Relaxed structures: Li2TlAlSe4

Biaxial strain was applied to Li2TlAlSe4 in the (001) plane. Positive strain is tensile. The atoms and the rest of the lattice relaxed, so that the only stress is the imposed one.

Li2TlAlSe4 (I-4), relaxed in PBEsol+D3(BJ) (GPAW):
{"group": "I-4", "cell": {"a": 5.829, "c": 11.235}, "sites": [["Al", "2c", 0, 0.5, 0.25], ["Li", "2a", 0, 0, 0], ["Li", "2d", 0, 0.5, 0.75], ["Se", "8g", 0.2292, 0.2461, 0.1341], ["Tl", "2b", 0, 0, 0.5]]}

Li2TlAlSe4 (I-4), relaxed in MS2 (GPAW):
{"group": "I-4", "cell": {"a": 5.925, "c": 11.382}, "sites": [["Al", "2c", 0, 0.5, 0.25], ["Li", "2a", 0, 0, 0], ["Li", "2d", 0, 0.5, 0.75], ["Se", "8g", 0.2288, 0.2525, 0.1339], ["Tl", "2b", 0, 0, 0.5]]}

Li2TlAlSe4 (I-4), relaxed in vdW-DF-C09 (SIESTA):
{"group": "I-4", "cell": {"a": 5.926, "c": 11.483}, "sites": [["Al", "2c", 0, 0.5, 0.25], ["Li", "2a", 0, 0, 0], ["Li", "2d", 0, 0.5, 0.75], ["Se", "8g", 0.227, 0.2459, 0.1349], ["Tl", "2b", 0, 0, 0.5]]}

Li2TlAlSe4 (I-4), -1% biaxial strain in the (001) plane, relaxed in r2SCAN (our DFT code):
{"group": "I-4", "cell": {"a": 5.888, "c": 11.546}, "sites": [["Al", "2c", 0, 0.5, 0.25], ["Li", "2a", 0, 0, 0], ["Li", "2d", 0, 0.5, 0.75], ["Se", "8g", 0.2276, 0.2508, 0.1345], ["Tl", "2b", 0, 0, 0.5]]}

Li2TlAlSe4 (I-4), -1% biaxial strain in the (001) plane, relaxed in PBEsol (our DFT code):
{"group": "I-4", "cell": {"a": 5.848, "c": 11.499}, "sites": [["Al", "2c", 0, 0.5, 0.25], ["Li", "2a", 0, 0, 0], ["Li", "2d", 0, 0.5, 0.75], ["Se", "8g", 0.2283, 0.2477, 0.1344], ["Tl", "2b", 0, 0, 0.5]]}

Li2TlAlSe4 (I-4), -1% biaxial strain in the (001) plane, relaxed in PBEsol+D3(BJ) (GPAW):
{"group": "I-4", "cell": {"a": 5.773, "c": 11.382}, "sites": [["Al", "2c", 0, 0.5, 0.25], ["Li", "2a", 0, 0, 0], ["Li", "2d", 0, 0.5, 0.75], ["Se", "8g", 0.2291, 0.2446, 0.134], ["Tl", "2b", 0, 0, 0.5]]}

Li2TlAlSe4 (I-4), -1% biaxial strain in the (001) plane, relaxed in MS2 (GPAW):
{"group": "I-4", "cell": {"a": 5.866, "c": 11.52}, "sites": [["Al", "2c", 0, 0.5, 0.25], ["Li", "2a", 0, 0, 0], ["Li", "2d", 0, 0.5, 0.75], ["Se", "8g", 0.2288, 0.2509, 0.1339], ["Tl", "2b", 0, 0, 0.5]]}

Li2TlAlSe4 (I-4), -1% biaxial strain in the (001) plane, relaxed in vdW-DF-C09 (SIESTA):
{"group": "I-4", "cell": {"a": 5.867, "c": 11.625}, "sites": [["Al", "2c", 0, 0.5, 0.25], ["Li", "2a", 0, 0, 0], ["Li", "2d", 0, 0.5, 0.75], ["Se", "8g", 0.2271, 0.2442, 0.1349], ["Tl", "2b", 0, 0, 0.5]]}

Li2TlAlSe4 (I-4), -2% biaxial strain in the (001) plane, relaxed in r2SCAN (our DFT code):
{"group": "I-4", "cell": {"a": 5.828, "c": 11.68}, "sites": [["Al", "2c", 0, 0.5, 0.25], ["Li", "2a", 0, 0, 0], ["Li", "2d", 0, 0.5, 0.75], ["Se", "8g", 0.2275, 0.2491, 0.1344], ["Tl", "2b", 0, 0, 0.5]]}

Li2TlAlSe4 (I-4), -2% biaxial strain in the (001) plane, relaxed in PBEsol (our DFT code):
{"group": "I-4", "cell": {"a": 5.789, "c": 11.638}, "sites": [["Al", "2c", 0, 0.5, 0.25], ["Li", "2a", 0, 0, 0], ["Li", "2d", 0, 0.5, 0.75], ["Se", "8g", 0.2282, 0.246, 0.1343], ["Tl", "2b", 0, 0, 0.5]]}

Li2TlAlSe4 (I-4), -2% biaxial strain in the (001) plane, relaxed in PBEsol+D3(BJ) (GPAW):
{"group": "I-4", "cell": {"a": 5.714, "c": 11.529}, "sites": [["Al", "2c", 0, 0.5, 0.25], ["Li", "2a", 0, 0, 0], ["Li", "2d", 0, 0.5, 0.75], ["Se", "8g", 0.2289, 0.243, 0.1339], ["Tl", "2b", 0, 0, 0.5]]}

Li2TlAlSe4 (I-4), -2% biaxial strain in the (001) plane, relaxed in MS2 (GPAW):
{"group": "I-4", "cell": {"a": 5.807, "c": 11.656}, "sites": [["Al", "2c", 0, 0.5, 0.25], ["Li", "2a", 0, 0, 0], ["Li", "2d", 0, 0.5, 0.75], ["Se", "8g", 0.2288, 0.2492, 0.1338], ["Tl", "2b", 0, 0, 0.5]]}

Li2TlAlSe4 (I-4), -2% biaxial strain in the (001) plane, relaxed in vdW-DF-C09 (SIESTA):
{"group": "I-4", "cell": {"a": 5.807, "c": 11.771}, "sites": [["Al", "2c", 0, 0.5, 0.25], ["Li", "2a", 0, 0, 0], ["Li", "2d", 0, 0.5, 0.75], ["Se", "8g", 0.227, 0.2425, 0.1348], ["Tl", "2b", 0, 0, 0.5]]}

Li2TlAlSe4 (I-4), -3% biaxial strain in the (001) plane, relaxed in r2SCAN (our DFT code):
{"group": "I-4", "cell": {"a": 5.769, "c": 11.812}, "sites": [["Al", "2c", 0, 0.5, 0.25], ["Li", "2a", 0, 0, 0], ["Li", "2d", 0, 0.5, 0.75], ["Se", "8g", 0.2275, 0.2473, 0.1343], ["Tl", "2b", 0, 0, 0.5]]}

Li2TlAlSe4 (I-4), -3% biaxial strain in the (001) plane, relaxed in PBEsol (our DFT code):
{"group": "I-4", "cell": {"a": 5.73, "c": 11.773}, "sites": [["Al", "2c", 0, 0.5, 0.25], ["Li", "2a", 0, 0, 0], ["Li", "2d", 0, 0.5, 0.75], ["Se", "8g", 0.2281, 0.2442, 0.1342], ["Tl", "2b", 0, 0, 0.5]]}

Li2TlAlSe4 (I-4), -3% biaxial strain in the (001) plane, relaxed in PBEsol+D3(BJ) (GPAW):
{"group": "I-4", "cell": {"a": 5.656, "c": 11.672}, "sites": [["Al", "2c", 0, 0.5, 0.25], ["Li", "2a", 0, 0, 0], ["Li", "2d", 0, 0.5, 0.75], ["Se", "8g", 0.2288, 0.2413, 0.1338], ["Tl", "2b", 0, 0, 0.5]]}

Li2TlAlSe4 (I-4), -3% biaxial strain in the (001) plane, relaxed in MS2 (GPAW):
{"group": "I-4", "cell": {"a": 5.748, "c": 11.788}, "sites": [["Al", "2c", 0, 0.5, 0.25], ["Li", "2a", 0, 0, 0], ["Li", "2d", 0, 0.5, 0.75], ["Se", "8g", 0.2287, 0.2475, 0.1337], ["Tl", "2b", 0, 0, 0.5]]}

Li2TlAlSe4 (I-4), -3% biaxial strain in the (001) plane, relaxed in vdW-DF-C09 (SIESTA):
{"group": "I-4", "cell": {"a": 5.748, "c": 11.913}, "sites": [["Al", "2c", 0, 0.5, 0.25], ["Li", "2a", 0, 0, 0], ["Li", "2d", 0, 0.5, 0.75], ["Se", "8g", 0.2268, 0.2409, 0.1347], ["Tl", "2b", 0, 0, 0.5]]}

Li2TlAlSe4 (I-4), -3% biaxial strain in the (001) plane, other dimensions held, relaxed in r2SCAN (our DFT code):
{"group": "I-4", "cell": {"a": 5.769, "c": 11.41}, "sites": [["Al", "2c", 0, 0.5, 0.25], ["Li", "2a", 0, 0, 0], ["Li", "2d", 0, 0.5, 0.75], ["Se", "8g", 0.2274, 0.2445, 0.1344], ["Tl", "2b", 0, 0, 0.5]]}

Li2TlAlSe4 (I-4), -3% biaxial strain in the (001) plane, other dimensions held, relaxed in PBEsol (our DFT code):
{"group": "I-4", "cell": {"a": 5.73, "c": 11.358}, "sites": [["Al", "2c", 0, 0.5, 0.25], ["Li", "2a", 0, 0, 0], ["Li", "2d", 0, 0.5, 0.75], ["Se", "8g", 0.228, 0.2413, 0.1343], ["Tl", "2b", 0, 0, 0.5]]}

Li2TlAlSe4 (I-4), -3% biaxial strain in the (001) plane, other dimensions held, relaxed in PBEsol+D3(BJ) (GPAW):
{"group": "I-4", "cell": {"a": 5.656, "c": 11.229}, "sites": [["Al", "2c", 0, 0.5, 0.25], ["Li", "2a", 0, 0, 0], ["Li", "2d", 0, 0.5, 0.75], ["Se", "8g", 0.2288, 0.2383, 0.134], ["Tl", "2b", 0, 0, 0.5]]}

Li2TlAlSe4 (I-4), -3% biaxial strain in the (001) plane, other dimensions held, relaxed in MS2 (GPAW):
{"group": "I-4", "cell": {"a": 5.748, "c": 11.382}, "sites": [["Al", "2c", 0, 0.5, 0.25], ["Li", "2a", 0, 0, 0], ["Li", "2d", 0, 0.5, 0.75], ["Se", "8g", 0.2287, 0.2447, 0.1338], ["Tl", "2b", 0, 0, 0.5]]}

Li2TlAlSe4 (I-4), -3% biaxial strain in the (001) plane, other dimensions held, relaxed in vdW-DF-C09 (SIESTA):
{"group": "I-4", "cell": {"a": 5.748, "c": 11.482}, "sites": [["Al", "2c", 0, 0.5, 0.25], ["Li", "2a", 0, 0, 0], ["Li", "2d", 0, 0.5, 0.75], ["Se", "8g", 0.227, 0.2381, 0.1347], ["Tl", "2b", 0, 0, 0.5]]}
